Relaxed structures: Sc5Bi4Se

In Sc5Bi4Se, every Se atom was replaced by S or Te. Each began in the structure of Sc5Bi4Se, and the atoms and the lattice relaxed within its symmetry.

Sc5Bi4Se (I4/mmm), relaxed in PBEsol (VASP):
{"group": "I4/mmm", "cell": {"a": 4.137, "c": 29.16}, "sites": [["Bi", "4e", 0, 0, 0.0999], ["Bi", "4e", 0, 0, 0.304], ["Sc", "2a", 0, 0, 0], ["Sc", "4e", 0, 0, 0.2023], ["Sc", "4e", 0, 0, 0.4083], ["Se", "2b", 0, 0, 0.5]]}

Sc5Bi4Se (I4/mmm), relaxed in BEEF-vdW (VASP):
{"group": "I4/mmm", "cell": {"a": 4.225, "c": 29.781}, "sites": [["Bi", "4e", 0, 0, 0.0998], ["Bi", "4e", 0, 0, 0.304], ["Sc", "2a", 0, 0, 0], ["Sc", "4e", 0, 0, 0.2026], ["Sc", "4e", 0, 0, 0.4088], ["Se", "2b", 0, 0, 0.5]]}

Sc5Bi4S (I4/mmm), unstable to distortion according to a learned potential, relaxed in BEEF-vdW (VASP):
{"group": "I4/mmm", "cell": {"a": 4.197, "c": 29.585}, "sites": [["Bi", "4e", 0, 0, 0.0997], ["Bi", "4e", 0, 0, 0.306], ["S", "2b", 0, 0, 0.5], ["Sc", "2a", 0, 0, 0], ["Sc", "4e", 0, 0, 0.2038], ["Sc", "4e", 0, 0, 0.4139]]}

Sc5Bi4Te (I4/mmm), relaxed in PBEsol (VASP):
{"group": "I4/mmm", "cell": {"a": 4.184, "c": 29.552}, "sites": [["Bi", "4e", 0, 0, 0.0996], ["Bi", "4e", 0, 0, 0.3006], ["Sc", "2a", 0, 0, 0], ["Sc", "4e", 0, 0, 0.2003], ["Sc", "4e", 0, 0, 0.4008], ["Te", "2b", 0, 0, 0.5]]}

Sc5Bi4Te (I4/mmm), relaxed in BEEF-vdW (VASP):
{"group": "I4/mmm", "cell": {"a": 4.273, "c": 30.176}, "sites": [["Bi", "4e", 0, 0, 0.0996], ["Bi", "4e", 0, 0, 0.3006], ["Sc", "2a", 0, 0, 0], ["Sc", "4e", 0, 0, 0.2003], ["Sc", "4e", 0, 0, 0.4007], ["Te", "2b", 0, 0, 0.5]]}

Sc5Bi4Te (I4/mmm), held on the lattice of Sc5Bi4Se, relaxed in r2SCAN (VASP):
{"group": "I4/mmm", "cell": {"a": 4.19, "c": 29.511}, "sites": [["Bi", "4e", 0, 0, 0.0995], ["Bi", "4e", 0, 0, 0.3003], ["Sc", "2a", 0, 0, 0], ["Sc", "4e", 0, 0, 0.2001], ["Sc", "4e", 0, 0, 0.4002], ["Te", "2b", 0, 0, 0.5]]}

Sc5Bi4Te (I4/mmm), held on the lattice of Sc5Bi4Se, relaxed in PBEsol (VASP):
{"group": "I4/mmm", "cell": {"a": 4.137, "c": 29.16}, "sites": [["Bi", "4e", 0, 0, 0.0997], ["Bi", "4e", 0, 0, 0.3007], ["Sc", "2a", 0, 0, 0], ["Sc", "4e", 0, 0, 0.2004], ["Sc", "4e", 0, 0, 0.401], ["Te", "2b", 0, 0, 0.5]]}

Sc5Bi4Te (I4/mmm), held on the lattice of Sc5Bi4Se, relaxed in BEEF-vdW (VASP):
{"group": "I4/mmm", "cell": {"a": 4.225, "c": 29.78}, "sites": [["Bi", "4e", 0, 0, 0.0997], ["Bi", "4e", 0, 0, 0.3007], ["Sc", "2a", 0, 0, 0], ["Sc", "4e", 0, 0, 0.2004], ["Sc", "4e", 0, 0, 0.4009], ["Te", "2b", 0, 0, 0.5]]}
